Relaxed structures: Y2CoCrO6

In Y2CoCrO6, every Cr atom was replaced by Ti, Mn, Mo or W. Each began in the structure of Y2CoCrO6, and the atoms and the lattice relaxed within its symmetry.

Y2CoWO6 (R-3), held on the lattice of Y2CoCrO6, spin-polarized, relaxed in PBEsol:
{"group": "R-3", "cell": {"a": 5.366, "c": 12.371}, "sites": [["Co", "3a", 0, 0, 0], ["O", "18f", 0.0032, 0.4006, 0.7513], ["W", "3b", 0, 0, 0.5], ["Y", "6c", 0, 0, 0.2442]]}
